Relaxed structures: CoNi5S8

One point defect at a time was put into CoNi5S8: S vacancy (next to 4 Ni); Ni vacancy (4-fold site); S interstitial. The perfect cell has 28 atoms. Its lattice was held, and the atoms relaxed.

CoNi5S8 (I-4m2), relaxed in r2SCAN:
{"group": "I-4m2", "cell": {"a": 6.617, "c": 9.358}, "sites": [["Co", "2c", 0, 0.5, 0.25], ["Ni", "2a", 0, 0, 0], ["Ni", "8i", 0, 0.2497, 0.6248], ["S", "8i", 0, 0.2375, 0.3814], ["S", "8i", 0, 0.2659, 0.867]]}

CoNi5S8 (I-4m2), relaxed in PBEsol:
{"group": "I-4m2", "cell": {"a": 6.556, "c": 9.272}, "sites": [["Co", "2c", 0, 0.5, 0.25], ["Ni", "2a", 0, 0, 0], ["Ni", "8i", 0, 0.2495, 0.6248], ["S", "8i", 0, 0.237, 0.3817], ["S", "8i", 0, 0.2663, 0.8667]]}

CoNi5S8 (I-4m2), relaxed in r2SCAN+rVV10:
{"group": "I-4m2", "cell": {"a": 6.595, "c": 9.326}, "sites": [["Co", "2c", 0, 0.5, 0.25], ["Ni", "2a", 0, 0, 0], ["Ni", "8i", 0, 0.2496, 0.6248], ["S", "8i", 0, 0.2376, 0.3813], ["S", "8i", 0, 0.2657, 0.8671]]}

A neutral S vacancy (next to 4 Ni) in CoNi5S8 (I-4m2), 28-atom cell, relaxed in r2SCAN:
27
Lattice="0 -4.6792 -4.6792 0 -4.6792 4.6792 -9.3584 0 0" pbc="T T T"
Ni -9.158 -4.446 -4.446
S -5.794 -3.572 -3.572
Ni -3.507 -3.498 -3.498
S -8.105 -5.924 -3.42
S -1.251 -3.369 -3.369
Co -7.045 -2.35 -2.35
S -8.105 -8.099 -1.245
S -5.902 -5.92 -1.24
S -1.125 -5.869 -1.19
Ni -8.193 -5.84 -1.161
Ni -1.207 -3.603 -1.175
S -3.4 -3.407 -1.24
Ni -3.592 -1.206 -1.206
S -8.314 -3.541 -1.104
S -5.865 -1.13 -1.13
Ni -4.663 -4.68 -0.001
S -3.533 -1.124 1.044
Ni -1.207 -5.854 1.076
S -8.314 -5.783 1.139
S -1.115 -3.598 1.081
Ni -8.185 -3.511 1.168
S -5.917 -3.442 1.237
Ni -5.837 -1.176 1.161
S -3.4 -5.92 1.272
Co -2.349 -2.36 2.319
Ni -5.837 -3.518 3.503
S -3.533 -3.636 3.555

A neutral S vacancy (next to 4 Ni) in CoNi5S8 (I-4m2), 28-atom cell, relaxed in PBEsol:
27
Lattice="0 -4.636 -4.636 0 -4.636 4.636 -9.272 0 0" pbc="T T T"
Ni -9.078 -4.414 -4.414
S -5.737 -3.539 -3.539
Ni -3.481 -3.467 -3.467
S -8.024 -5.871 -3.383
S -1.243 -3.341 -3.341
Co -6.981 -2.33 -2.33
S -8.024 -8.019 -1.235
S -5.854 -5.868 -1.232
S -1.114 -5.807 -1.171
Ni -1.202 -3.572 -1.166
S -3.373 -3.38 -1.229
Ni -3.556 -1.2 -1.2
Ni -8.12 -5.778 -1.142
S -8.242 -3.504 -1.089
S -5.8 -1.117 -1.117
Ni -4.625 -4.637 -0.001
S -3.496 -1.111 1.031
Ni -1.202 -5.802 1.064
S -8.242 -5.725 1.132
S -1.099 -3.565 1.071
Ni -8.102 -3.477 1.159
S -5.862 -3.406 1.23
Ni -5.775 -1.163 1.151
S -3.373 -5.865 1.256
Co -2.33 -2.343 2.293
S -3.496 -3.605 3.525
Ni -5.775 -3.485 3.473

A neutral S vacancy (next to 4 Ni) in CoNi5S8 (I-4m2), 28-atom cell, relaxed in r2SCAN+rVV10:
27
Lattice="0 -4.6632 -4.6632 0 -4.6632 4.6632 -9.3264 0 0" pbc="T T T"
Ni -9.149 -4.451 -4.451
S -5.775 -3.559 -3.559
Ni -3.497 -3.485 -3.485
S -8.082 -5.906 -3.413
S -1.248 -3.362 -3.362
Co -7.017 -2.341 -2.341
S -8.082 -8.076 -1.242
S -5.882 -5.899 -1.236
Ni -8.166 -5.82 -1.157
S -1.121 -5.843 -1.18
Ni -1.201 -3.58 -1.171
S -3.389 -3.396 -1.234
Ni -3.567 -1.2 -1.2
S -8.283 -3.526 -1.102
S -5.838 -1.126 -1.126
Ni -4.645 -4.665 -0.001
S -3.519 -1.12 1.042
S -8.283 -5.765 1.137
Ni -1.201 -5.835 1.083
S -1.111 -3.583 1.08
Ni -8.155 -3.5 1.163
S -5.895 -3.431 1.232
Ni -5.817 -1.171 1.157
S -3.389 -5.897 1.267
Co -2.34 -2.348 2.315
S -3.519 -3.621 3.544
Ni -5.817 -3.507 3.492

A neutral Ni vacancy (4-fold site) in CoNi5S8 (I-4m2), 28-atom cell, relaxed in r2SCAN:
{"group": "P-4m2", "cell": {"a": 6.617, "c": 9.358}, "sites": [["Co", "2g", 0, 0.5, 0.2509], ["Ni", "1c", 0.5, 0.5, 0.5], ["Ni", "4j", 0, 0.2527, 0.6233], ["Ni", "4k", 0.2494, 0.5, 0.8713], ["S", "4j", 0, 0.2367, 0.3804], ["S", "4j", 0, 0.272, 0.8625], ["S", "4k", 0.2349, 0.5, 0.6303], ["S", "4k", 0.2633, 0.5, 0.1175]]}

A neutral Ni vacancy (4-fold site) in CoNi5S8 (I-4m2), 28-atom cell, relaxed in PBEsol:
{"group": "P-4m2", "cell": {"a": 6.556, "c": 9.272}, "sites": [["Co", "2g", 0, 0.5, 0.2506], ["Ni", "1c", 0.5, 0.5, 0.5], ["Ni", "4j", 0, 0.2526, 0.6237], ["Ni", "4k", 0.2496, 0.5, 0.8717], ["S", "4j", 0, 0.2364, 0.3809], ["S", "4j", 0, 0.27, 0.8639], ["S", "4k", 0.2343, 0.5, 0.6314], ["S", "4k", 0.2639, 0.5, 0.1171]]}

A neutral Ni vacancy (4-fold site) in CoNi5S8 (I-4m2), 28-atom cell, relaxed in r2SCAN+rVV10:
{"group": "P-4m2", "cell": {"a": 6.595, "c": 9.326}, "sites": [["Co", "2g", 0, 0.5, 0.2509], ["Ni", "1c", 0.5, 0.5, 0.5], ["Ni", "4j", 0, 0.2524, 0.6238], ["Ni", "4k", 0.2491, 0.5, 0.8718], ["S", "4j", 0, 0.2369, 0.3806], ["S", "4j", 0, 0.2697, 0.864], ["S", "4k", 0.2349, 0.5, 0.6307], ["S", "4k", 0.2632, 0.5, 0.1177]]}

A neutral S interstitial in CoNi5S8 (I-4m2), 28-atom cell, relaxed in r2SCAN:
29
Lattice="0 -4.6792 -4.6792 0 -4.6792 4.6792 -9.3584 0 0" pbc="T T T"
Ni -5.853 -5.836 -3.504
S -3.565 -5.795 -3.546
Ni -3.48 -3.537 -3.506
S -8.13 -5.904 -3.436
S -1.234 -3.44 -3.414
Co -2.35 -7.022 -2.318
Ni -5.866 -8.171 -1.169
S -8.127 -8.1 -1.24
S -5.943 -5.983 -1.24
Ni -8.233 -5.846 -1.183
S -5.859 -3.504 -1.154
Ni -1.183 -3.503 -1.158
S -3.399 -3.445 -1.215
S -1.233 -1.246 -1.221
S -3.573 -8.239 -1.101
S -1.139 -5.778 -1.108
S -8.325 -3.552 -1.109
Ni -3.479 -1.155 -1.124
Ni -0.004 -9.339 0.001
Ni -4.611 -4.789 0.128
S -5.781 -8.24 1.02
S -8.291 -5.736 1.073
S -1.139 -3.553 1.117
Ni -1.169 -5.846 1.185
Ni -8.233 -3.478 1.186
S -3.386 -5.981 1.32
S -5.944 -3.421 1.325
Co -7.05 -6.945 2.279
S -5.781 -5.684 3.578

A neutral S interstitial in CoNi5S8 (I-4m2), 28-atom cell, relaxed in PBEsol:
29
Lattice="0 -4.636 -4.636 0 -4.636 4.636 -9.272 0 0" pbc="T T T"
Ni -5.797 -5.781 -3.473
S -3.537 -5.751 -3.503
Ni -3.447 -3.522 -3.458
S -8.048 -5.841 -3.413
S -1.223 -3.41 -3.378
Co -2.329 -6.968 -2.287
Ni -5.808 -8.092 -1.162
S -8.045 -8.011 -1.243
S -5.89 -5.916 -1.228
Ni -8.16 -5.777 -1.186
S -3.389 -3.434 -1.184
S -1.223 -1.24 -1.208
S -3.549 -8.175 -1.079
S -1.126 -5.722 -1.096
S -8.235 -3.502 -1.116
S -5.807 -3.47 -1.148
Ni -1.175 -3.473 -1.145
Ni -3.447 -1.16 -1.096
Ni -0.001 -9.244 -0.01
Ni -4.571 -4.779 0.16
S -5.724 -8.161 1.016
S -8.223 -5.661 1.043
S -1.126 -3.522 1.104
Ni -1.155 -5.792 1.174
Ni -8.16 -3.432 1.159
S -3.342 -5.952 1.334
S -5.89 -3.391 1.297
Co -6.989 -6.846 2.229
S -5.724 -5.633 3.543

A neutral S interstitial in CoNi5S8 (I-4m2), 28-atom cell, relaxed in r2SCAN+rVV10:
29
Lattice="0 -4.6632 -4.6632 0 -4.6632 4.6632 -9.3264 0 0" pbc="T T T"
Ni -5.833 -5.816 -3.492
S -3.553 -5.778 -3.53
Ni -3.469 -3.529 -3.49
S -8.102 -5.881 -3.428
S -1.229 -3.429 -3.403
Co -2.341 -7 -2.308
S -8.1 -8.071 -1.238
Ni -5.845 -8.143 -1.165
S -5.92 -5.962 -1.233
Ni -8.204 -5.822 -1.182
S -5.839 -3.493 -1.152
Ni -1.179 -3.491 -1.154
S -3.39 -3.44 -1.205
S -1.229 -1.242 -1.216
S -3.562 -8.212 -1.096
S -1.134 -5.758 -1.105
S -8.295 -3.534 -1.111
Ni -3.469 -1.155 -1.117
Ni -0.005 -9.306 -0.002
Ni -4.594 -4.779 0.133
S -5.764 -8.21 1.019
S -8.263 -5.711 1.066
S -1.134 -3.54 1.113
Ni -1.164 -5.826 1.18
Ni -8.204 -3.463 1.177
S -3.374 -5.965 1.32
S -5.92 -3.413 1.317
Co -7.029 -6.913 2.267
S -5.764 -5.665 3.564
